Relaxed structures: Co2CuSi2

In Co2CuSi2, one Si atom in 12 was replaced by Ga, As or Sn. All runs used one cell of 30 atoms, in which the atoms and the lattice relaxed.

Ga substituting for Si in Co2CuSi2 (P4/mbm), 1 in 12, relaxed in r2SCAN:
{"group": "Amm2", "cell": {"a": 7.74, "b": 9.269, "c": 9.298}, "sites": [["Co", "2b", 0.5, 0, 0.3531], ["Co", "2b", 0.5, 0, 0.6467], ["Co", "4c", 0.1669, 0, 0.3524], ["Co", "4c", 0.1718, 0, 0.641], ["Co", "4e", 0.5, 0.1458, 0.9988], ["Co", "8f", 0.17, 0.1492, 0.0051], ["Cu", "4d", 0, 0.2446, 0.2494], ["Cu", "8f", 0.3326, 0.2491, 0.7507], ["Ga", "2a", 0, 0, 0.8484], ["Si", "2a", 0, 0, 0.1473], ["Si", "4c", 0.3322, 0, 0.8521], ["Si", "4c", 0.3345, 0, 0.1484], ["Si", "4d", 0, 0.1478, 0.5002], ["Si", "8f", 0.3346, 0.1482, 0.4992]]}

Ga substituting for Si in Co2CuSi2 (P4/mbm), 1 in 12, relaxed in PBEsol:
{"group": "Amm2", "cell": {"a": 7.747, "b": 9.253, "c": 9.28}, "sites": [["Co", "2b", 0.5, 0, 0.3531], ["Co", "2b", 0.5, 0, 0.6469], ["Co", "4c", 0.1668, 0, 0.3524], ["Co", "4c", 0.1718, 0, 0.6411], ["Co", "4e", 0.5, 0.1458, 0.9986], ["Co", "8f", 0.1699, 0.1491, 0.0051], ["Cu", "4d", 0, 0.245, 0.2495], ["Cu", "8f", 0.3327, 0.2491, 0.7505], ["Ga", "2a", 0, 0, 0.8481], ["Si", "2a", 0, 0, 0.1477], ["Si", "4c", 0.3319, 0, 0.8516], ["Si", "4c", 0.3345, 0, 0.1489], ["Si", "4d", 0, 0.1483, 0.5003], ["Si", "8f", 0.3346, 0.1486, 0.4992]]}

As substituting for Si in Co2CuSi2 (P4/mbm), 1 in 12, relaxed in r2SCAN:
{"group": "Amm2", "cell": {"a": 7.732, "b": 9.287, "c": 9.31}, "sites": [["As", "2a", 0, 0, 0.8484], ["Co", "2b", 0.5, 0, 0.3545], ["Co", "2b", 0.5, 0, 0.6453], ["Co", "4c", 0.167, 0, 0.3552], ["Co", "4c", 0.1676, 0, 0.6445], ["Co", "4e", 0.5, 0.1463, 0.0033], ["Co", "8f", 0.1674, 0.1453, 0.9994], ["Cu", "4d", 0, 0.2414, 0.246], ["Cu", "8f", 0.3336, 0.2497, 0.7507], ["Si", "2a", 0, 0, 0.1515], ["Si", "4c", 0.333, 0, 0.1501], ["Si", "4c", 0.3402, 0, 0.8518], ["Si", "4d", 0, 0.1489, 0.4991], ["Si", "8f", 0.3338, 0.1489, 0.5]]}

As substituting for Si in Co2CuSi2 (P4/mbm), 1 in 12, relaxed in PBEsol:
{"group": "Amm2", "cell": {"a": 7.737, "b": 9.27, "c": 9.292}, "sites": [["As", "2a", 0, 0, 0.8483], ["Co", "2b", 0.5, 0, 0.3546], ["Co", "2b", 0.5, 0, 0.6452], ["Co", "4c", 0.167, 0, 0.3552], ["Co", "4c", 0.1676, 0, 0.6445], ["Co", "4e", 0.5, 0.1462, 0.0029], ["Co", "8f", 0.1674, 0.1453, 0.9995], ["Cu", "4d", 0, 0.2426, 0.2465], ["Cu", "8f", 0.3335, 0.2497, 0.7506], ["Si", "2a", 0, 0, 0.1518], ["Si", "4c", 0.3331, 0, 0.1506], ["Si", "4c", 0.3396, 0, 0.8511], ["Si", "4d", 0, 0.1494, 0.4991], ["Si", "8f", 0.3338, 0.1494, 0.5]]}

Sn substituting for Si in Co2CuSi2 (P4/mbm), 1 in 12, relaxed in r2SCAN:
{"group": "Amm2", "cell": {"a": 7.8, "b": 9.305, "c": 9.407}, "sites": [["Co", "2b", 0.5, 0, 0.3536], ["Co", "2b", 0.5, 0, 0.6447], ["Co", "4c", 0.1675, 0, 0.3529], ["Co", "4c", 0.1761, 0, 0.6343], ["Co", "4e", 0.5, 0.1452, 0.9998], ["Co", "8f", 0.173, 0.15, 0.0105], ["Cu", "4d", 0, 0.235, 0.2464], ["Cu", "8f", 0.3324, 0.2479, 0.7512], ["Si", "2a", 0, 0, 0.1502], ["Si", "4c", 0.3364, 0, 0.1509], ["Si", "4c", 0.3397, 0, 0.8517], ["Si", "4d", 0, 0.1479, 0.4986], ["Si", "8f", 0.3364, 0.1488, 0.4975], ["Sn", "2a", 0, 0, 0.8453]]}

Sn substituting for Si in Co2CuSi2 (P4/mbm), 1 in 12, relaxed in PBEsol:
{"group": "Amm2", "cell": {"a": 7.805, "b": 9.289, "c": 9.383}, "sites": [["Co", "2b", 0.5, 0, 0.3535], ["Co", "2b", 0.5, 0, 0.6449], ["Co", "4c", 0.1674, 0, 0.353], ["Co", "4c", 0.1764, 0, 0.6345], ["Co", "4e", 0.5, 0.1451, 0.9997], ["Co", "8f", 0.1729, 0.1499, 0.0105], ["Cu", "4d", 0, 0.2354, 0.2467], ["Cu", "8f", 0.3326, 0.2479, 0.7509], ["Si", "2a", 0, 0, 0.1506], ["Si", "4c", 0.3363, 0, 0.1513], ["Si", "4c", 0.3393, 0, 0.8511], ["Si", "4d", 0, 0.1484, 0.4989], ["Si", "8f", 0.3365, 0.1493, 0.4974], ["Sn", "2a", 0, 0, 0.8451]]}
